Sc2Pt2Pd2ZnCd (P-4m2)

This crystal was modelled from ScPtPdZn (I-4m2) by making a 1 + 1 superlattice of Zn and Cd (001) planes.

VASP relaxed the cell in r2SCAN, with PBE PAW potentials (Sc_sv, Zn, Pd, Cd, Pt), a 450 eV cutoff, Gaussian smearing of 0.1 eV. A copy was also relaxed with PBEsol (VASP) and the machine-learned potential MACE-MPA-0.

Computing times, on virtual CPUs of a shared Intel Xeon server
Method | k-points | One run
r2SCAN (VASP) | 9×9×5 | not given
r2SCAN (GPAW) | 9×9×5 | 7.4 min on 8 CPUs
PBEsol (VASP) | 9×9×5 | not given
MACE-MPA-0 | n/a | under 1 s on 1 CPU
One run is the wall time to compute the 8-atom cell from scratch, at fixed geometry with those k-points, plus any analysis of its bands, orbitals and charges, which differs between methods.

The density of states is a broadened average over interpolated bands, and can be 20% or more from the value at the Fermi level itself.

The crystal is tetragonal (P-4m2). Its primitive cell in JSON:
{"lattice_angstrom": [[4.1904, 0.0, 0.0], [0.0, 4.1904, 0.0], [0.0, 0.0, 7.4715]], "species": ["Sc", "Sc", "Cd", "Zn", "Pd", "Pd", "Pt", "Pt"], "fractional": [[0.0, 0.0, 0.0], [0.5, 0.5, 0.5], [0.5, 0.5, 0.0], [0.0, 0.0, 0.5], [0.5, 0.0, 0.26], [0.0, 0.5, 0.74], [0.0, 0.5, 0.2613], [0.5, 0.0, 0.7387]]}

Property | Method and value
Formation energy (eV/atom) | r2SCAN gives −0.899, PBEsol gives −0.848, MACE-MPA-0 gives −0.859
Volume per atom (Å³) | r2SCAN gives 16.40, PBEsol gives 15.98, MACE-MPA-0 gives 16.82
Bulk modulus (GPa) | MACE-MPA-0 gives 134
Density of states within 0.4 eV of E_F (states/eV per atom) | r2SCAN gives 0.41, PBEsol gives 0.40

It has no band gap in r2SCAN. BEEF-vdW in the program VASP has no result, as it relaxes the crystal to another structure.

At 0 K, MACE-MPA-0 finds no imaginary vibration in a supercell of 32 atoms.